Crystal record: Ba2La2Cu2Se3S3 (P-1)

This crystal was built from BaLaCuS3 (P21/m) by making a 2 + 2 superlattice of S and Se (010) planes (on the ordered crystal's own axes).

How was it computed?
Structure relaxed by HSE06 in the program VASP. Relaxed separately: r2SCAN (VASP) and the machine-learned potential PET-MAD-S 1.6.

Computing times, on virtual CPUs of a shared AMD EPYC server
Method | k-points | One run
HSE06 (VASP) | 2×2×2 | 39 min on 16 CPUs
r2SCAN (VASP) | 3×3×3 | 22 min on 16 CPUs
PET-MAD-S 1.6 | n/a | under 1 s on 1 CPU
One run is the wall time to compute the 24-atom cell from scratch, at fixed geometry with those k-points, plus any analysis of its bands, orbitals and charges, which differs between methods. Semilocal runs correct the energies, forces and stresses of HSE06 (VASP) for a coarse k-mesh, and a single run's time leaves them out.

The formation energy's elemental references include the S8 molecule. The HSE06 k-mesh is coarse, which can put its gap about 0.1 eV off.

Where are the atoms?
data_Ba2La2Cu2Se3S3
_symmetry_space_group_name_H-M 'P-1'
_symmetry_Int_Tables_number 2
_cell_length_a 8.404
_cell_length_b 8.944
_cell_length_c 9.105
_cell_angle_alpha 77.48
_cell_angle_beta 89.95
_cell_angle_gamma 89.99
loop_
_atom_site_label
_atom_site_fract_x
_atom_site_fract_y
_atom_site_fract_z
Se1 0.626 0.11 0.1353
S1 0.1234 0.1144 0.1432
Se2 0.6247 0.5668 0.1712
S2 0.1244 0.5656 0.1552
Se3 0.3737 0.1995 0.4925
S3 0.1231 0.8101 0.5104
Cu1 0.6327 0.0854 0.4116
Cu2 0.119 0.08 0.408
Ba1 0.3669 0.8212 0.2384
Ba2 0.1173 0.176 0.7689
La1 0.3683 0.3323 0.1698
La2 0.8807 0.3319 0.177

What is known of its stability?
At 0 K, PET-MAD-S 1.6 finds no imaginary vibration at the zone centre.

What does the calculation predict?
Band gap (eV): HSE06 gives 1.76, r2SCAN gives 1.04
Formation energy (eV/atom): HSE06 gives −1.872, r2SCAN gives −1.910, PET-MAD-S 1.6 gives −1.928
Volume per atom (Å³): HSE06 gives 27.84, r2SCAN gives 27.88, PET-MAD-S 1.6 gives 27.87
Bulk modulus (GPa): PET-MAD-S 1.6 gives 46

In HSE06 the gap is nearly direct in this ordered cell.